Relaxed structures: Fe3Co

Films of Fe3Co with (100) faces were cut to different thicknesses. Each has the bulk's composition, and bare surfaces. Indices refer to the conventional cell of the ordered crystal (Pmma). On the cubic axes of the simpler crystal in which Fe and Co aren't told apart, (100) is of the type {110}. The in-plane lattice was held at the bulk's, and all atoms relaxed.

The (100) surface of Fe3Co (Pmma), 4.0 Å film, spin-polarized, relaxed in PBEsol (GPAW):
8
Lattice="2.8058 0 0 0 7.9745 0 0 0 14.9793" pbc="T T F"
Fe 0 4.955 6.474
Fe 1.403 6.999 6.479
Fe 0 1.038 6.567
Co 1.403 2.983 6.628
Co 1.403 4.991 8.352
Fe 0 6.936 8.412
Fe 1.403 0.976 8.501
Fe 0 3.019 8.505

The (100) surface of Fe3Co (Pmma), 5.9 Å film, spin-polarized, relaxed in PBEsol (GPAW):
12
Lattice="2.8058 0 0 0 7.9745 0 0 0 16.9585" pbc="T T F"
Fe 0 1.023 6.484
Fe 0 4.967 6.498
Fe 1.403 6.979 6.487
Co 1.403 2.995 6.568
Fe 1.403 0.985 8.479
Fe 0 2.996 8.479
Co 1.403 4.987 8.479
Fe 0 6.963 8.479
Co 1.403 2.995 10.391
Fe 0 1.023 10.475
Fe 0 4.967 10.46
Fe 1.403 6.979 10.471

The (100) surface of Fe3Co (Pmma), 7.9 Å film, spin-polarized, relaxed in PBEsol (GPAW):
16
Lattice="2.8058 0 0 0 7.9745 0 0 0 18.9378" pbc="T T F"
Fe 0 1.027 6.49
Fe 0 4.97 6.489
Fe 1.403 6.987 6.474
Co 1.403 2.993 6.58
Fe 1.403 0.993 8.474
Fe 0 2.997 8.478
Co 1.403 4.986 8.457
Fe 0 6.969 8.45
Fe 0 1.005 10.488
Co 1.403 2.989 10.481
Fe 0 4.978 10.46
Fe 1.403 6.982 10.463
Fe 0 3.005 12.449
Co 1.403 4.981 12.358
Fe 0 6.947 12.448
Fe 1.403 0.988 12.463
